Trigonal TaMoN2 from first principles

This crystal was modelled from TaNbN2 (P3m1; itself made from NbN by substitution) by replacing Nb by Mo.

VASP relaxed the cell in PBE, with PBE PAW potentials (N, Mo_sv, Ta_pv), a 520 eV cutoff, Gaussian smearing of 0.1 eV. A copy was also relaxed with the machine-learned potential PET-OMAD-S.

Computing times, on virtual CPUs of a shared server
Method | k-points | One run
PBE (VASP) | 14×14×3 | 3.9 min on 1 CPU
LAK (VASP) | 14×14×3 | 6.9 min on 2 CPUs
PET-OMAD-S | n/a | under 1 s on 1 CPU
One run is the wall time to compute the 8-atom cell from scratch, at fixed geometry with those k-points, plus any analysis of its bands, orbitals and charges, which differs between methods.

A machine-learned potential finds that this structure, once disturbed, distorts and gains at least 78 meV per atom. The density of states is a broadened average over interpolated bands, and can be 20% or more from the value at the Fermi level itself.

The crystal is trigonal (P3m1). Its primitive cell in JSON:
{"lattice_angstrom": [[3.107, 0.0, 0.0], [-1.5535, 2.6907, 0.0], [0.0, 0.0, 12.1123]], "species": ["N", "N", "N", "N", "Mo", "Mo", "Ta", "Ta"], "fractional": [[0.3333, 0.6667, 0.1758], [0.6667, 0.3333, 0.4308], [0.3333, 0.6667, 0.6804], [0.6667, 0.3333, 0.9236], [0.3333, 0.6667, 0.5183], [0.6667, 0.3333, 0.7607], [0.3333, 0.6667, 0.0122], [0.6667, 0.3333, 0.2683]]}

Property | PBE | PET-OMAD-S
Formation energy (eV/atom) | −0.452 | −0.582
Volume per atom (Å³) | 12.66 | 12.24
Bulk modulus (GPa) | n/a | 257
Density of states at E_F (states/eV per atom) | 0.59 | n/a

It has no band gap in PBE, and the states at the Fermi level are mainly Mo d and Ta d.

At 0 K, PET-OMAD-S finds it unstable, with imaginary vibration in a supercell of 32 atoms (down to 45i cm⁻¹).